Relaxed structures from a DFT study of As on O's site in Nb2O5 (C2/c)

They can include metastable forms and reference structures, such as a clean host or a free molecule. Learned potentials proposed many of the starting structures, and made any amorphous part.

A periodic cell (AsNb20O49, charge +5), relaxed in r2SCAN:
70
Lattice="6.3972 -7.3394 0.0298 -7.8231 -2.4465 5.3619 -4.9713 -7.3394 -5.4214" pbc="T T T"
Nb -0.727 -13.634 -4.255
Nb -3.513 -11.093 -4.101
O -5.342 -6.859 -4.074
Nb -3.486 -6.167 -4.068
O -1.746 -15.062 -3.441
O -1.694 -10.184 -3.393
O -4.224 -9.51 -2.98
O -7.001 -9.995 -2.559
O -0.71 -7.593 -2.507
O -0.646 -12.673 -2.389
O 1.902 -12.293 -2.447
O -3.183 -11.864 -2.052
O 3.192 -9.386 -2.104
O -3.194 -7.049 -2.01
O -5.971 -7.554 -1.516
Nb -1.484 -10.878 -1.363
Nb -7.88 -8.59 -1.406
Nb -4.183 -8.611 -1.425
O 0.327 -5.332 -1.35
Nb -4.2 -13.394 -1.349
O -5.964 -12.605 -1.303
O 0.405 -10.394 -1.306
Nb 2.003 -6.249 -1.267
Nb -1.45 -6.094 -1.327
As -5.749 -5.761 -1.312
Nb 2.301 -10.719 -1.223
O -2.416 -14.324 -0.701
O -8.825 -11.851 -0.717
O -2.462 -9.38 -0.655
O 3.958 -6.992 -0.687
O -2.588 -4.593 -0.626
O -5.064 -9.976 -0.279
O 1.391 -7.761 -0.211
O 1.451 -2.765 -0.231
O -4.966 -14.879 -0.139
O -1.417 -11.957 0.117
O -1.499 -2.22 0.091
O -7.796 -9.486 0.154
O -1.407 -7.045 0.222
O -7.807 -14.363 0.25
O -3.898 -12.516 0.648
O -10.326 -10.119 0.633
O -3.98 -7.594 0.661
O 2.446 -5.312 0.702
O -4.03 -2.892 0.678
O -6.727 -11.755 1.345
Nb -8.511 -11.051 1.331
Nb -4.965 -10.98 1.253
O -6.703 -6.797 1.264
Nb -8.54 -6.14 1.294
O -0.341 -4.453 1.347
O -0.405 -9.333 1.398
Nb -2.161 -8.532 1.395
Nb -2.098 -3.726 1.369
Nb 1.346 -8.613 1.459
Nb -4.917 -6.333 1.77
O -3.18 -10.097 2.001
O -9.66 -7.601 2.025
O -3.181 -5.231 2.058
O -5.672 -4.541 2.394
O -5.695 -9.479 2.461
O 0.696 -7.071 2.531
O -8.472 -5.116 2.81
O -2.179 -7.558 2.94
O -4.615 -2.087 3.375
O -4.71 -7.013 3.495
Nb -2.719 -10.961 3.984
Nb -5.656 -3.71 4.031
O -1.003 -10.191 4.114
Nb -2.724 -6.03 4.153

A periodic cell (AsNb48O119, charge +5), relaxed in r2SCAN:
168
Lattice="-12.7944 0 -0.0595 -3.5454 7.3394 -10.813 -3.5454 -7.3394 -10.813" pbc="T T T"
O -17.482 -0.353 -20.989
O -7.507 0.465 -20.297
O -10.277 -0.389 -19.695
O -12.78 0.256 -19.154
O -15.655 -0.268 -18.791
O -9.201 1.975 -18.625
O -11.737 -2.094 -18.257
O -18.146 0.253 -18.261
O -8.094 -0.264 -17.72
Nb -6.273 -1.359 -17.567
Nb -10.043 -1.267 -17.623
Nb -16.36 1.204 -17.615
Nb -12.81 1.199 -17.599
O -14.59 1.963 -17.613
As -7.898 1.514 -17.533
O -10.948 0.341 -16.968
O -17.369 -2.117 -16.937
O -17.523 2.724 -16.913
O -13.488 -0.309 -16.462
O -7.195 -2.689 -16.4
O -9.938 -2.16 -16.063
O -16.35 0.257 -16.062
O -9.959 2.717 -16.111
O -12.46 -2.812 -15.563
O -12.453 2.076 -15.579
O -6.108 -0.307 -15.536
O -8.836 0.502 -14.959
O -8.885 -4.431 -14.867
Nb -10.691 -3.74 -14.883
Nb -7.111 -3.72 -14.865
O -15.283 -1.995 -14.876
Nb -17.049 -1.271 -14.881
Nb -13.485 -1.286 -14.905
Nb -10.689 1.194 -14.901
O -15.267 2.883 -14.931
Nb -17.027 3.561 -14.948
Nb -13.461 3.65 -14.934
Nb -7.068 0.962 -14.452
O -5.313 -2.793 -14.204
O -11.679 -0.366 -14.249
O -5.315 2.057 -14.192
O -11.694 4.545 -14.249
O -14.192 0.303 -13.798
O -7.805 2.744 -13.82
O -14.232 5.165 -13.78
O -14.244 -4.639 -13.716
O -7.821 -2.162 -13.69
O -17.096 -5.184 -13.366
O -10.667 -2.732 -13.358
O -17.103 -0.258 -13.358
O -10.647 2.175 -13.378
O -17.056 4.587 -13.427
O -13.195 -2.091 -12.873
O -13.15 2.827 -12.889
O -6.798 5.244 -12.87
O -6.82 -4.53 -12.825
O -6.836 0.314 -12.717
Nb -14.137 1.273 -12.261
Nb -11.446 -6.078 -12.165
Nb -7.902 -6.037 -12.202
O -9.65 -5.317 -12.197
Nb -14.231 -3.62 -12.203
O -16.02 -2.894 -12.213
Nb -11.378 -1.207 -12.206
O -9.6 -0.465 -12.175
O -15.933 2.042 -12.194
Nb -11.366 3.727 -12.197
Nb -7.802 3.684 -12.226
O -9.569 4.431 -12.202
Nb -14.225 6.127 -12.236
Nb -4.96 6.084 -12.232
Nb -4.99 -3.641 -12.15
Nb -4.866 1.291 -12.089
Nb -7.906 -1.379 -12.045
O -12.405 0.352 -11.555
O -12.459 -4.538 -11.505
O -6.023 -2.105 -11.482
O -5.99 2.791 -11.536
O -12.402 5.265 -11.536
O -14.964 -0.269 -11.156
O -8.499 2.142 -11.064
O -14.914 4.597 -11.075
O -8.546 7.062 -11.064
O -14.983 -5.116 -10.95
O -8.609 -2.829 -10.992
O -11.385 -2.182 -10.655
O -11.364 2.716 -10.678
O -4.981 5.161 -10.669
O -11.41 -7.053 -10.63
O -5.009 -4.595 -10.586
O -4.951 0.269 -10.583
O -13.915 -2.771 -10.172
O -13.875 2.062 -10.184
O -7.496 4.523 -10.166
O -7.534 -5.28 -10.134
O -7.504 -0.405 -10.11
Nb -5.732 -6.287 -9.702
Nb -14.941 -1.188 -9.602
Nb -14.907 3.582 -9.558
Nb -14.895 -6.196 -9.494
Nb -12.143 -3.671 -9.492
Nb -5.686 -1.286 -9.452
O -10.286 0.447 -9.495
Nb -12.063 1.166 -9.525
Nb -8.498 1.183 -9.511
O -3.918 2.889 -9.501
Nb -5.689 3.626 -9.477
O -10.319 5.325 -9.494
Nb -12.089 6.04 -9.506
Nb -8.532 6.056 -9.543
O -10.362 -4.468 -9.45
Nb -8.585 -3.8 -9.39
O -3.896 -2.004 -9.441
O -13.128 4.523 -8.851
O -13.265 -5.176 -8.772
O -6.694 -2.881 -8.798
O -13.116 -0.364 -8.849
O -6.712 2.091 -8.82
O -9.218 -2.176 -8.308
O -2.845 0.306 -8.34
O -9.237 2.724 -8.345
O -2.856 5.133 -8.336
O -12.103 -2.692 -7.959
O -12.066 2.146 -7.969
O -5.605 4.655 -7.952
O -3.123 -4.999 -7.86
O -5.702 -0.32 -7.905
O -14.626 -2.045 -7.559
O -14.61 2.805 -7.484
O -8.204 -4.551 -7.44
O -8.208 0.372 -7.443
Nb -6.501 -3.545 -6.787
O -4.595 -3.052 -6.752
Nb -12.755 -1.117 -6.812
Nb -9.233 -1.141 -6.797
O -11.01 -0.391 -6.765
Nb -6.401 1.261 -6.767
Nb -2.84 1.266 -6.785
O -4.62 1.988 -6.769
Nb -12.768 3.638 -6.827
Nb -9.252 3.653 -6.784
O -11.019 4.438 -6.797
Nb -2.717 -3.4 -6.649
O -13.841 0.361 -6.164
O -7.431 -2.042 -6.104
O -7.428 2.812 -6.123
O -9.946 -2.715 -5.653
O -3.551 -0.316 -5.631
O -9.966 2.164 -5.626
O -12.907 -2.223 -5.344
O -12.798 2.708 -5.265
O -6.412 0.304 -5.213
O -2.64 -2.901 -4.755
O -8.937 -0.356 -4.739
O -2.543 2.099 -4.725
O -5.362 -1.98 -4.089
O -11.762 0.443 -4.107
Nb -13.541 1.183 -4.097
Nb -9.982 1.175 -4.079
Nb -7.139 -1.213 -4.038
Nb -3.615 -1.201 -4.04
O -1.77 -0.38 -3.422
O -8.168 2.083 -3.414
O -4.318 0.311 -2.94
O -7.117 -0.274 -2.487
O -9.654 0.354 -2.05
O -12.459 -0.464 -1.427
O -2.47 0.355 -0.732

A periodic cell (AsNb20O49, charge +5), relaxed in HSE06:
70
Lattice="6.3972 -7.3394 0.0298 -7.8231 -2.4465 5.3619 -4.9713 -7.3394 -5.4214" pbc="T T T"
Nb -0.66 -13.485 -4.109
Nb -3.466 -10.975 -4.065
O -5.301 -6.775 -4.064
Nb -3.516 -6.065 -4.097
O -1.71 -14.988 -3.429
O -1.715 -10.094 -3.401
O -4.258 -9.51 -2.919
O 2.161 -11.92 -2.847
O -0.737 -12.47 -2.634
O -7.017 -9.9 -2.623
O -0.757 -7.592 -2.578
O -3.217 -11.895 -2.061
O 3.126 -9.337 -2.101
O -3.232 -6.981 -2.087
Nb -4.183 -13.41 -1.436
O -6.007 -12.721 -1.363
Nb -1.37 -11.026 -1.386
Nb 2.292 -10.858 -1.439
Nb -7.788 -8.479 -1.39
Nb -4.069 -8.533 -1.447
Nb -1.454 -6.086 -1.37
O 0.33 -5.479 -1.314
O 0.44 -10.489 -1.248
Nb 2.133 -6.04 -1.163
O -5.934 -7.868 -1.066
O -2.452 -14.321 -0.769
O -8.836 -11.846 -0.742
O -2.457 -9.466 -0.734
O 3.955 -6.975 -0.71
O -2.584 -4.573 -0.675
O -4.934 -14.915 -0.202
O 1.495 -7.784 -0.186
O 1.483 -2.679 -0.137
O -7.914 -14.401 -0.026
O -5.022 -9.876 0.027
O -1.593 -2.139 0.04
O -1.459 -11.967 0.117
O -1.474 -7.085 0.094
O -7.714 -9.386 0.186
O -3.967 -12.564 0.594
O -10.282 -10.067 0.616
O -3.909 -7.692 0.594
O 2.418 -5.242 0.611
O -4.131 -3.054 0.76
Nb -5.624 -8.155 1.134
As -4.706 -4.829 1.188
O -6.761 -11.757 1.28
Nb -4.997 -11.178 1.336
Nb -8.541 -11.019 1.303
Nb -2.1 -8.582 1.321
O -6.896 -6.828 1.25
Nb -8.621 -6.083 1.306
O -0.289 -4.348 1.323
Nb -1.942 -3.526 1.295
O -0.34 -9.236 1.396
Nb 1.437 -8.527 1.413
O -3.164 -10.077 2.026
O -9.591 -7.619 1.971
O -3.149 -5.026 2.036
O -5.834 -9.539 2.436
O 0.715 -7.048 2.479
O -5.694 -4.451 2.539
O -2.223 -7.507 2.754
O -8.596 -5.087 2.785
O -4.958 -7.289 3.006
O -4.579 -2.078 3.413
Nb -2.77 -10.831 3.938
Nb -2.758 -6.011 3.967
O -1.028 -10.249 4.129
Nb -5.593 -3.533 4.164

A periodic cell (AsNb20O49, charge +4, net moment 1 μB), relaxed in HSE06:
70
Lattice="6.3972 -7.3394 0.0298 -7.8231 -2.4465 5.3619 -4.9713 -7.3394 -5.4214" pbc="T T T"
Nb -0.643 -13.491 -4.099
Nb -3.517 -10.946 -4.062
Nb -3.503 -6.066 -4.089
O -5.295 -6.786 -4.04
O -1.688 -14.965 -3.396
O -1.732 -10.087 -3.402
O -4.27 -9.506 -2.883
O 2.148 -11.948 -2.765
O -0.724 -12.459 -2.628
O -7.018 -9.895 -2.614
O -0.745 -7.553 -2.628
O -3.238 -11.898 -2.061
O 3.112 -9.337 -2.07
O -3.216 -6.997 -2.068
Nb -4.244 -13.404 -1.455
O -6.076 -12.752 -1.424
Nb -1.384 -11.039 -1.398
Nb 2.266 -10.867 -1.36
Nb -4.086 -8.522 -1.408
Nb -7.77 -8.439 -1.376
Nb -1.446 -6.074 -1.37
O 0.345 -5.413 -1.307
O 0.414 -10.465 -1.23
Nb 2.084 -6.06 -1.07
O -5.922 -7.813 -1.016
O -8.872 -11.896 -0.786
O -2.48 -14.321 -0.748
O -2.454 -9.497 -0.739
O 3.969 -6.99 -0.664
O -2.553 -4.589 -0.667
O -4.963 -14.889 -0.177
O 1.477 -7.695 -0.18
O 1.459 -2.671 -0.146
O -7.896 -14.415 -0.019
O -1.463 -2.154 0.042
O -1.438 -12.007 0.108
O -5.028 -9.766 0.129
O -7.827 -9.481 0.075
O -1.379 -7.113 0.057
O -4.008 -12.513 0.591
O -10.324 -10.075 0.582
O -3.752 -7.673 0.561
O 2.431 -5.207 0.641
O -3.939 -2.797 0.681
As -4.785 -5.188 1.161
O -6.765 -11.701 1.289
Nb -8.571 -11.013 1.276
Nb -2.048 -8.616 1.305
Nb -5.467 -8.013 1.285
O -7.003 -6.974 1.318
Nb -8.653 -6.081 1.278
O -0.32 -4.329 1.323
Nb -2.01 -3.519 1.306
Nb -5.001 -11.136 1.387
O -0.276 -9.275 1.354
Nb 1.487 -8.592 1.401
O -3.151 -10.061 2.028
O -9.634 -7.617 1.975
O -3.196 -5.064 1.968
O -5.8 -9.457 2.501
O 0.732 -7.062 2.498
O -5.691 -4.46 2.452
O -2.146 -7.549 2.735
O -8.621 -5.088 2.758
O -4.797 -7.264 3.098
O -4.594 -2.073 3.363
Nb -2.835 -6.08 3.932
Nb -2.768 -10.845 3.966
O -1.013 -10.254 4.07
Nb -5.588 -3.555 4.082

A periodic cell (AsNb20O49, charge +3), relaxed in HSE06:
70
Lattice="6.3972 -7.3394 0.0298 -7.8231 -2.4465 5.3619 -4.9713 -7.3394 -5.4214" pbc="T T T"
Nb -0.645 -13.487 -4.099
Nb -3.518 -10.942 -4.071
Nb -3.501 -6.088 -4.099
O -5.301 -6.792 -4.044
O -1.685 -14.954 -3.374
O -1.733 -10.082 -3.41
O -4.267 -9.514 -2.877
O 2.12 -12 -2.707
O -0.735 -7.531 -2.663
O -0.72 -12.452 -2.629
O -7.024 -9.906 -2.607
O -3.249 -11.9 -2.062
O -3.207 -7.017 -2.072
O 3.105 -9.366 -2.046
Nb -4.287 -13.388 -1.454
O -6.115 -12.76 -1.468
Nb -1.393 -11.038 -1.401
Nb -4.107 -8.519 -1.401
Nb -7.779 -8.425 -1.38
Nb -1.433 -6.071 -1.378
Nb 2.231 -10.926 -1.302
O 0.35 -5.389 -1.303
O 0.389 -10.435 -1.233
Nb 2.073 -6.077 -1.056
O -5.929 -7.78 -1.039
O -8.881 -11.906 -0.81
O -2.504 -14.322 -0.747
O -2.459 -9.517 -0.745
O -2.5 -4.586 -0.67
O 3.968 -7.005 -0.641
O -4.986 -14.868 -0.163
O 1.463 -7.665 -0.157
O 1.463 -2.682 -0.169
O -7.892 -14.414 -0.022
O -7.853 -9.503 0.037
O -1.339 -7.131 0.032
O -1.43 -12.025 0.102
O -1.419 -2.175 0.054
O -5.039 -9.713 0.168
O -3.695 -7.679 0.522
O -4.028 -12.476 0.588
O -10.341 -10.075 0.562
O 2.443 -5.198 0.661
O -3.871 -2.707 0.683
As -4.807 -5.278 1.043
O -6.768 -11.662 1.292
Nb -8.583 -11.004 1.251
O -0.267 -9.288 1.341
Nb -2.041 -8.627 1.294
Nb -5.423 -7.889 1.324
O -7.073 -7.041 1.315
Nb -8.683 -6.079 1.262
O -0.314 -4.327 1.331
Nb -2.03 -3.553 1.327
Nb -5.002 -11.092 1.426
Nb 1.489 -8.603 1.423
O -3.215 -5.083 1.909
O -3.153 -10.057 2.028
O -9.668 -7.613 1.976
O -5.671 -4.446 2.379
O -5.755 -9.405 2.54
O 0.726 -7.056 2.509
O -2.124 -7.567 2.725
O -8.623 -5.097 2.746
O -4.734 -7.227 3.166
O -4.604 -2.066 3.351
Nb -2.892 -6.107 3.905
Nb -2.789 -10.882 3.989
O -1.021 -10.285 4.045
Nb -5.606 -3.598 4.002

A periodic cell (AsNb20O49, charge +2, net moment 1 μB), relaxed in HSE06:
70
Lattice="6.3972 -7.3394 0.0298 -7.8231 -2.4465 5.3619 -4.9713 -7.3394 -5.4214" pbc="T T T"
Nb -0.717 -13.496 -4.072
Nb -3.633 -11.101 -4.051
O -5.307 -6.805 -4.095
Nb -3.537 -6.172 -4.095
O -1.749 -15.033 -3.403
O -1.687 -10.105 -3.391
O 2.174 -11.866 -2.94
O -4.214 -9.546 -2.858
O -7.191 -10.099 -2.654
O -0.717 -12.488 -2.614
O -0.772 -7.538 -2.588
O 3.205 -9.28 -2.063
O -3.275 -6.971 -2.058
O -3.192 -11.88 -2.037
Nb -1.46 -10.827 -1.562
Nb 2.174 -10.802 -1.535
O 0.316 -10.207 -1.492
O -6.059 -7.899 -1.455
Nb -4.199 -13.436 -1.377
Nb -7.852 -8.551 -1.442
Nb -4.265 -8.506 -1.415
Nb -1.473 -6.051 -1.367
O -5.987 -12.756 -1.33
O 0.322 -5.457 -1.269
Nb 2.087 -6.216 -1.169
O -2.413 -14.33 -0.716
O -8.795 -11.879 -0.675
O -2.428 -9.461 -0.697
O -2.647 -4.583 -0.739
O 3.961 -7.009 -0.631
O -4.887 -14.919 -0.158
O -4.943 -10.003 -0.206
As -5.611 -5.183 -0.194
O 1.435 -7.707 -0.149
O 1.461 -2.734 -0.07
O -0.953 -12.051 0.003
O -7.802 -14.403 0.134
O -7.839 -9.506 0.068
O -1.499 -7.063 0.106
O -1.496 -2.243 0.072
O -3.807 -12.447 0.617
O -10.322 -10.111 0.645
O -3.972 -7.712 0.635
O -4.008 -2.82 0.639
O 2.421 -5.271 0.739
Nb -8.495 -10.979 1.292
Nb -4.877 -10.915 1.309
Nb -2.091 -8.561 1.343
Nb -8.613 -6.151 1.298
O -0.431 -4.381 1.31
Nb -2.283 -3.803 1.325
O -6.674 -11.559 1.382
O -0.333 -9.256 1.379
Nb 1.464 -8.661 1.429
O -6.832 -6.969 1.425
Nb -5.044 -6.673 1.78
O -3.114 -10.065 1.966
O -9.566 -7.627 1.988
O -3.234 -5.303 2.027
O -5.564 -9.268 2.492
O 0.742 -7.059 2.557
O -8.558 -5.121 2.738
O -5.685 -4.799 2.664
O -2.203 -7.57 2.819
O -4.665 -2.139 3.329
O -4.687 -6.992 3.641
Nb -5.653 -3.711 4.049
O -7.423 -3.007 4.044
Nb -2.817 -10.962 4.064
Nb -2.794 -6.047 4.098

A periodic cell (AsNb20O49, charge +1), relaxed in HSE06:
70
Lattice="6.3972 -7.3394 0.0298 -7.8231 -2.4465 5.3619 -4.9713 -7.3394 -5.4214" pbc="T T T"
Nb -0.731 -13.508 -4.078
O -5.308 -6.793 -4.084
Nb -3.537 -6.159 -4.078
Nb -3.612 -11.092 -4.046
O -1.74 -15.029 -3.395
O -1.695 -10.11 -3.39
O 2.194 -11.853 -2.962
O -4.2 -9.546 -2.83
O -0.729 -12.477 -2.633
O -7.2 -10.109 -2.65
O -0.768 -7.554 -2.576
O -3.196 -11.882 -2.026
O 3.225 -9.303 -2.043
O -3.277 -6.971 -2.045
Nb -1.458 -10.849 -1.526
Nb 2.148 -10.812 -1.527
O 0.318 -10.191 -1.486
O -6.077 -7.973 -1.479
Nb -4.201 -13.433 -1.36
Nb -7.876 -8.569 -1.429
Nb -4.265 -8.508 -1.387
Nb -1.469 -6.055 -1.36
O -5.989 -12.766 -1.326
O 0.319 -5.446 -1.28
Nb 2.105 -6.155 -1.234
O -2.403 -14.329 -0.692
O -8.795 -11.881 -0.671
O -2.429 -9.473 -0.692
O -2.636 -4.591 -0.739
O 3.96 -7.003 -0.637
As -5.608 -5.276 -0.326
O -4.882 -14.934 -0.16
O -4.939 -10.005 -0.176
O 1.448 -7.652 -0.123
O 1.458 -2.72 -0.065
O -0.968 -12.06 -0.026
O -7.804 -14.404 0.128
O -7.839 -9.515 0.088
O -1.473 -7.066 0.11
O -1.471 -2.232 0.082
O -3.813 -12.46 0.623
O -3.91 -7.721 0.643
O -3.982 -2.788 0.624
O -10.321 -10.112 0.666
O 2.426 -5.254 0.744
Nb -8.5 -10.999 1.307
Nb -4.887 -10.96 1.317
Nb -8.567 -6.167 1.314
O -0.418 -4.366 1.315
Nb -2.263 -3.771 1.306
O -6.684 -11.607 1.367
O -0.332 -9.255 1.36
Nb -2.102 -8.563 1.357
Nb 1.456 -8.638 1.397
O -6.819 -6.914 1.515
Nb -4.981 -6.502 1.663
O -3.119 -10.067 1.978
O -9.552 -7.635 1.991
O -3.208 -5.288 2.015
O -5.604 -9.408 2.531
O 0.753 -7.06 2.575
O -8.552 -5.097 2.737
O -5.661 -4.745 2.68
O -2.172 -7.57 2.832
O -4.664 -2.123 3.341
O -4.673 -7.014 3.594
Nb -2.822 -10.96 4.056
O -1.034 -10.318 4.074
Nb -2.809 -6.053 4.095
Nb -5.662 -3.677 4.068

A periodic cell (AsNb20O49, net moment 1 μB), relaxed in HSE06:
70
Lattice="6.3972 -7.3394 0.0298 -7.8231 -2.4465 5.3619 -4.9713 -7.3394 -5.4214" pbc="T T T"
Nb -0.718 -13.511 -4.088
O -5.305 -6.799 -4.071
Nb -3.523 -6.152 -4.073
Nb -3.604 -11.085 -4.039
O -1.741 -15.023 -3.398
O -1.701 -10.116 -3.395
O 2.172 -11.851 -2.97
O -4.198 -9.547 -2.816
O -7.19 -10.09 -2.655
O -0.731 -12.481 -2.641
O -0.761 -7.558 -2.582
O -3.201 -11.892 -2.025
O 3.224 -9.312 -2.048
O -3.276 -6.98 -2.041
Nb -1.46 -10.868 -1.519
Nb 2.135 -10.818 -1.528
O 0.312 -10.189 -1.49
O -6.086 -7.967 -1.47
Nb -4.214 -13.434 -1.358
Nb -7.879 -8.573 -1.436
Nb -4.273 -8.5 -1.368
Nb -1.468 -6.045 -1.381
O -5.995 -12.78 -1.337
Nb 2.115 -6.129 -1.254
O 0.323 -5.437 -1.289
O -2.418 -14.339 -0.702
O -8.794 -11.885 -0.666
O -2.425 -9.488 -0.703
O -2.628 -4.583 -0.738
O 3.968 -7.009 -0.642
As -5.571 -5.243 -0.286
O -4.891 -14.951 -0.172
O -4.949 -10.023 -0.19
O 1.455 -7.631 -0.131
O 1.455 -2.717 -0.062
O -0.995 -12.075 -0.036
O -7.788 -14.405 0.14
O -7.849 -9.522 0.08
O -1.481 -7.067 0.09
O -1.454 -2.228 0.069
O -3.864 -12.48 0.618
O -3.907 -7.785 0.642
O -3.968 -2.767 0.628
O -10.325 -10.121 0.661
O 2.427 -5.249 0.739
Nb -8.501 -11.013 1.306
Nb -4.885 -10.97 1.312
O -0.329 -9.256 1.336
Nb -2.11 -8.56 1.342
Nb -8.548 -6.177 1.296
O -0.409 -4.361 1.32
Nb -2.258 -3.771 1.308
O -6.695 -11.615 1.358
Nb 1.453 -8.621 1.381
O -6.868 -6.941 1.494
Nb -4.994 -6.493 1.64
O -3.119 -10.079 1.963
O -9.592 -7.664 1.999
O -3.159 -5.266 2.038
O -5.604 -9.432 2.534
O 0.75 -7.063 2.571
O -8.541 -5.089 2.722
O -5.65 -4.77 2.706
O -2.149 -7.579 2.824
O -4.667 -2.127 3.333
O -4.607 -7.044 3.613
Nb -2.821 -10.971 4.036
O -1.029 -10.316 4.062
Nb -2.826 -6.067 4.088
Nb -5.662 -3.669 4.072

A periodic cell (AsNb20O49, charge -1), relaxed in HSE06:
70
Lattice="6.3972 -7.3394 0.0298 -7.8231 -2.4465 5.3619 -4.9713 -7.3394 -5.4214" pbc="T T T"
Nb -0.722 -13.503 -4.067
Nb -3.493 -6.138 -4.079
Nb -3.572 -11.04 -4.008
O -5.306 -6.755 -4.02
O -1.732 -15.017 -3.402
O -1.726 -10.112 -3.383
O 2.187 -11.806 -2.991
O -4.194 -9.5 -2.788
O -7.214 -10.089 -2.678
O -0.771 -12.475 -2.598
O -0.727 -7.552 -2.592
O -3.235 -11.886 -2.02
O 3.254 -9.299 -2.022
O -3.223 -6.966 -2.042
Nb 2.083 -10.752 -1.565
O 0.293 -10.125 -1.486
O -6.092 -7.991 -1.453
Nb -4.212 -13.438 -1.368
O -6.004 -12.795 -1.352
Nb -1.433 -10.956 -1.376
Nb -7.876 -8.581 -1.418
Nb -1.447 -6.023 -1.37
Nb -4.239 -8.456 -1.324
Nb 2.146 -6.113 -1.257
O 0.371 -5.437 -1.299
O -2.446 -4.509 -0.767
O -2.444 -14.354 -0.706
O -8.797 -11.9 -0.688
O -2.42 -9.465 -0.73
O 3.988 -6.99 -0.621
As -5.205 -5.365 -0.433
O -4.914 -14.983 -0.197
O -4.939 -10.042 -0.193
O 1.474 -7.626 -0.121
O 1.461 -2.705 -0.063
O -7.803 -14.4 0.141
O -1.483 -11.977 0.125
O -7.856 -9.552 0.071
O -1.478 -7.047 0.106
O -1.439 -2.172 0.123
O -3.978 -2.789 0.586
O -3.979 -12.548 0.662
O -10.323 -10.126 0.658
O -3.894 -7.874 0.714
O 2.435 -5.223 0.748
Nb -8.523 -11.052 1.342
Nb -4.89 -10.978 1.309
O -0.317 -9.27 1.305
Nb -2.123 -8.574 1.343
Nb -8.557 -6.128 1.315
Nb -2.236 -3.78 1.286
O -6.695 -11.627 1.375
Nb 1.45 -8.639 1.37
O -6.881 -6.92 1.433
O -0.388 -4.326 1.351
Nb -5.013 -6.417 1.534
O -3.096 -10.118 1.977
O -9.594 -7.67 1.972
O -3.142 -5.278 2.032
O -5.601 -9.444 2.551
O 0.751 -7.075 2.564
O -5.648 -4.752 2.66
O -2.123 -7.611 2.839
O -8.549 -5.135 2.802
O -4.673 -2.137 3.321
O -4.601 -7.043 3.545
Nb -2.807 -10.96 4.062
O -1.011 -10.318 4.059
Nb -2.829 -6.085 4.071
Nb -5.643 -3.681 4.058

A periodic cell (AsNb20O49, charge +5), relaxed in DD-RSH-CAM:
70
Lattice="6.3972 -7.3394 0.0298 -7.8231 -2.4465 5.3619 -4.9713 -7.3394 -5.4214" pbc="T T T"
Nb -0.671 -13.474 -4.127
Nb -3.447 -10.966 -4.059
O -5.308 -6.732 -4.078
Nb -3.515 -6.055 -4.089
O -1.712 -14.964 -3.424
O -1.713 -10.08 -3.393
O -4.235 -9.524 -2.89
O 2.17 -11.923 -2.834
O -0.751 -12.451 -2.668
O -7.017 -9.866 -2.651
O -0.769 -7.579 -2.604
O -3.207 -11.907 -2.066
O 3.116 -9.35 -2.112
O -3.237 -6.999 -2.089
Nb -4.157 -13.413 -1.423
Nb -1.364 -11.04 -1.387
Nb 2.298 -10.869 -1.436
Nb -7.78 -8.489 -1.392
Nb -4.058 -8.547 -1.43
Nb -1.467 -6.094 -1.38
O -5.983 -12.737 -1.35
O 0.322 -5.53 -1.302
O 0.447 -10.527 -1.24
Nb 2.124 -6.062 -1.161
O -5.929 -7.903 -1.047
O -2.451 -14.332 -0.765
O -8.835 -11.843 -0.741
O -2.454 -9.484 -0.723
O 3.951 -6.982 -0.713
O -2.582 -4.573 -0.674
O -4.917 -14.911 -0.183
O 1.508 -7.789 -0.161
O -7.925 -14.396 -0.055
O 1.504 -2.664 -0.115
O -1.613 -2.142 0.013
O -1.461 -11.994 0.095
O -5.018 -9.878 0.057
O -1.507 -7.094 0.073
O -7.732 -9.41 0.159
O -3.965 -12.558 0.594
O -10.287 -10.059 0.61
O -3.916 -7.719 0.594
O 2.415 -5.233 0.586
O -4.135 -3.052 0.769
Nb -5.623 -8.166 1.146
O -6.93 -6.885 1.244
As -4.682 -4.793 1.211
O -6.766 -11.74 1.276
Nb -5.007 -11.186 1.342
Nb -8.547 -11.014 1.294
Nb -2.111 -8.564 1.324
Nb -8.622 -6.087 1.3
O -0.278 -4.299 1.323
Nb -1.93 -3.497 1.282
O -0.35 -9.19 1.404
Nb 1.432 -8.519 1.434
O -3.158 -10.064 2.042
O -9.604 -7.61 1.982
O -3.131 -4.985 2.047
O -5.833 -9.547 2.429
O 0.728 -7.049 2.501
O -5.665 -4.435 2.552
O -2.251 -7.475 2.738
O -8.606 -5.08 2.762
O -5.001 -7.324 2.985
O -4.574 -2.078 3.415
Nb -2.771 -10.831 3.919
Nb -2.733 -5.994 3.97
O -1.03 -10.284 4.124
Nb -5.583 -3.526 4.176
